Relaxed structures: Ga3AlN4

In Ga3AlN4, one N atom in 16 (site 3 of 4) was replaced by C, O or As. All runs used one cell of 32 atoms, in which the atoms and the lattice relaxed.

C substituting for N (site 3 of 4) in Ga3AlN4 (P3m1), 1 in 16, relaxed in PBE (VASP):
{"group": "P3m1", "cell": {"a": 6.39, "c": 10.458}, "sites": [["Al", "1b", "1/3", "2/3", 0.5001], ["Al", "3d", 0.3336, 0.1668, 0.502], ["C", "1a", 0, 0, 0.0663], ["Ga", "1a", 0, 0, 0.2542], ["Ga", "1a", 0, 0, 0.747], ["Ga", "1b", "1/3", "2/3", 0.0006], ["Ga", "3d", 0.001, 0.5005, 0.7457], ["Ga", "3d", 0.3328, 0.1664, 0.9976], ["Ga", "3d", 0.5007, 0.0013, 0.2543], ["N", "1a", 0, 0, 0.5572], ["N", "1b", "1/3", "2/3", 0.317], ["N", "1b", "1/3", "2/3", 0.8112], ["N", "3d", 0.0011, 0.5006, 0.5566], ["N", "3d", 0.3353, 0.1676, 0.3203], ["N", "3d", 0.3355, 0.1677, 0.8086], ["N", "3d", 0.5003, 0.0006, 0.0637]]}

O substituting for N (site 3 of 4) in Ga3AlN4 (P3m1), 1 in 16, relaxed in PBE (VASP):
{"group": "P3m1", "cell": {"a": 6.414, "c": 10.45}, "sites": [["Al", "1b", "1/3", "2/3", 0.5005], ["Al", "3d", 0.3345, 0.1673, 0.5018], ["Ga", "1a", 0, 0, 0.2631], ["Ga", "1a", 0, 0, 0.7466], ["Ga", "1b", "1/3", "2/3", 0.9989], ["Ga", "3d", 0.0006, 0.5003, 0.254], ["Ga", "3d", 0.0009, 0.5005, 0.7459], ["Ga", "3d", 0.3414, 0.1707, 0.998], ["N", "1a", 0, 0, 0.5555], ["N", "1b", "1/3", "2/3", 0.3175], ["N", "1b", "1/3", "2/3", 0.8097], ["N", "3d", 0.0007, 0.5003, 0.5557], ["N", "3d", 0.0008, 0.5004, 0.0638], ["N", "3d", 0.3336, 0.1668, 0.8095], ["N", "3d", 0.3351, 0.1676, 0.3184], ["O", "1a", 0, 0, 0.067]]}

As substituting for N (site 3 of 4) in Ga3AlN4 (P3m1), 1 in 16, relaxed in PBE (VASP):
{"group": "P3m1", "cell": {"a": 6.495, "c": 10.575}, "sites": [["Al", "1b", "1/3", "2/3", 0.4973], ["Al", "3d", 0.3385, 0.1692, 0.5058], ["As", "1a", 0, 0, 0.0732], ["Ga", "1a", 0, 0, 0.29], ["Ga", "1a", 0, 0, 0.7482], ["Ga", "1b", "1/3", "2/3", 0.0009], ["Ga", "3d", 0.0046, 0.5023, 0.7426], ["Ga", "3d", 0.3649, 0.1825, 0.9885], ["Ga", "3d", 0.5014, 0.0027, 0.2534], ["N", "1a", 0, 0, 0.5564], ["N", "1b", "1/3", "2/3", 0.3142], ["N", "1b", "1/3", "2/3", 0.8104], ["N", "3d", 0.0039, 0.502, 0.5562], ["N", "3d", 0.3395, 0.1697, 0.8015], ["N", "3d", 0.3434, 0.1717, 0.3265], ["N", "3d", 0.5006, 0.0012, 0.0619]]}
